Relaxed structures: Pb2TaSnO6

In Pb2TaSnO6, every Pb atom was replaced by Ca or Ba. Each began in the structure of Pb2TaSnO6, and the atoms and the lattice relaxed within its symmetry.

Pb2TaSnO6 (P4/mmm), unstable to distortion according to a learned potential, relaxed in LDA (Quantum ESPRESSO):
{"group": "P4/mmm", "cell": {"a": 5.722, "c": 4.029}, "sites": [["O", "1b", 0, 0, 0.5], ["O", "1d", 0.5, 0.5, 0.5], ["O", "4j", 0.2579, 0.2579, 0], ["Pb", "2e", 0, 0.5, 0.5], ["Sn", "1a", 0, 0, 0], ["Ta", "1c", 0.5, 0.5, 0]]}

Pb2TaSnO6 (P4/mmm), unstable to distortion according to a learned potential, relaxed in PBE (VASP):
{"group": "P4/mmm", "cell": {"a": 5.938, "c": 4.124}, "sites": [["O", "1b", 0, 0, 0.5], ["O", "1d", 0.5, 0.5, 0.5], ["O", "4j", 0.2635, 0.2635, 0], ["Pb", "2e", 0, 0.5, 0.5], ["Sn", "1a", 0, 0, 0], ["Ta", "1c", 0.5, 0.5, 0]]}

Ca2TaSnO6 (P4/mmm), unstable to distortion according to a learned potential, relaxed in LDA (Quantum ESPRESSO):
{"group": "P4/mmm", "cell": {"a": 5.631, "c": 3.964}, "sites": [["Ca", "2e", 0, 0.5, 0.5], ["O", "1b", 0, 0, 0.5], ["O", "1d", 0.5, 0.5, 0.5], ["O", "4j", 0.253, 0.253, 0], ["Sn", "1a", 0, 0, 0], ["Ta", "1c", 0.5, 0.5, 0]]}

Ca2TaSnO6 (P4/mmm), unstable to distortion according to a learned potential, relaxed in PBE (VASP):
{"group": "P4/mmm", "cell": {"a": 5.89, "c": 4.089}, "sites": [["Ca", "2e", 0, 0.5, 0.5], ["O", "1b", 0, 0, 0.5], ["O", "1d", 0.5, 0.5, 0.5], ["O", "4j", 0.2632, 0.2632, 0], ["Sn", "1a", 0, 0, 0], ["Ta", "1c", 0.5, 0.5, 0]]}

Ba2TaSnO6 (P4/mmm), unstable to distortion according to a learned potential, relaxed in LDA (Quantum ESPRESSO):
{"group": "P4/mmm", "cell": {"a": 5.934, "c": 4.09}, "sites": [["Ba", "2e", 0, 0.5, 0.5], ["O", "1b", 0, 0, 0.5], ["O", "1d", 0.5, 0.5, 0.5], ["O", "4j", 0.2683, 0.2683, 0], ["Sn", "1a", 0, 0, 0], ["Ta", "1c", 0.5, 0.5, 0]]}

Ba2TaSnO6 (P4/mmm), unstable to distortion according to a learned potential, relaxed in PBE (VASP):
{"group": "P4/mmm", "cell": {"a": 6.08, "c": 4.175}, "sites": [["Ba", "2e", 0, 0.5, 0.5], ["O", "1b", 0, 0, 0.5], ["O", "1d", 0.5, 0.5, 0.5], ["O", "4j", 0.2692, 0.2692, 0], ["Sn", "1a", 0, 0, 0], ["Ta", "1c", 0.5, 0.5, 0]]}

Ba2TaSnO6 (P4/mmm), held on the lattice of Pb2TaSnO6, relaxed in LDA (Quantum ESPRESSO) (doubtful):
{"group": "P4/mmm", "cell": {"a": 5.722, "c": 4.029}, "sites": [["Ba", "2e", 0, 0.5, 0.5], ["O", "1b", 0, 0, 0.5], ["O", "1d", 0.5, 0.5, 0.5], ["O", "4j", 0.2585, 0.2585, 0], ["Sn", "1a", 0, 0, 0], ["Ta", "1c", 0.5, 0.5, 0]]}

Ba2TaSnO6 (P4/mmm), held on the lattice of Pb2TaSnO6, relaxed in PBE (VASP):
{"group": "P4/mmm", "cell": {"a": 5.939, "c": 4.124}, "sites": [["Ba", "2e", 0, 0.5, 0.5], ["O", "1b", 0, 0, 0.5], ["O", "1d", 0.5, 0.5, 0.5], ["O", "4j", 0.2664, 0.2664, 0], ["Sn", "1a", 0, 0, 0], ["Ta", "1c", 0.5, 0.5, 0]]}
